Computed properties of AsSbI6 (R3)

This crystal was derived from BiSbI6 (R3; itself made from BiI3 by substitution) by replacing Bi by As.

Method
Structure relaxed by PBE+D3(BJ) in the program VASP. Relaxed separately: the machine-learned potential PET-MAD-S 1.6+D3(BJ).

Computing times, on virtual CPUs of a shared server
Method | k-points | One run
PBE+D3(BJ) (VASP) | 5×5×5 | 2.8 min on 1 CPU
PET-MAD-S 1.6+D3(BJ) | n/a | under 1 s on 1 CPU
One run is the wall time to compute the 8-atom cell from scratch, at fixed geometry with those k-points, plus any analysis of its bands, orbitals and charges, which differs between methods.

Spin-orbit coupling is left out of the properties listed below, though the crystal holds I. The formation energy's elemental references include the I2 molecule. In PBE+D3(BJ), the valence edge lies off the points of symmetry and was only roughly located, which at times puts the hole mass 10% or more off.

Structure
data_AsSbI6
_symmetry_space_group_name_H-M 'R3'
_symmetry_Int_Tables_number 146
_cell_length_a 7.251
_cell_length_b 7.251
_cell_length_c 20.167
_cell_angle_alpha 90
_cell_angle_beta 90
_cell_angle_gamma 120
loop_
_atom_site_label
_atom_site_fract_x
_atom_site_fract_y
_atom_site_fract_z
Sb1 0 0 0.3328
I1 0.0149 0.3465 0.248
I2 0.3444 0.3242 0.0849
As1 0 0 0.6685

Sb has 6 I at 3.00 to 3.06 Å; As has 6 I at 2.85 to 2.91 Å.

Stability
At 0 K, PET-MAD-S 1.6+D3(BJ) finds no imaginary vibration in a supercell of 64 atoms.

Properties
Property | Method and value
Band gap (eV) | PBE+D3(BJ) gives 1.87
Formation energy (eV/atom) | PBE+D3(BJ) gives −0.594, PET-MAD-S 1.6+D3(BJ) gives −0.564
Volume per atom (Å³) | PBE+D3(BJ) gives 38.27, PET-MAD-S 1.6+D3(BJ) gives 38.78
Bulk modulus (GPa) | PET-MAD-S 1.6+D3(BJ) gives 13
Harmonic-mean hole mass (m_e) | PBE+D3(BJ) gives 0.88

In PBE+D3(BJ) the gap is nearly direct; the valence edge is mainly I p; the conduction edge is mainly As p and I p.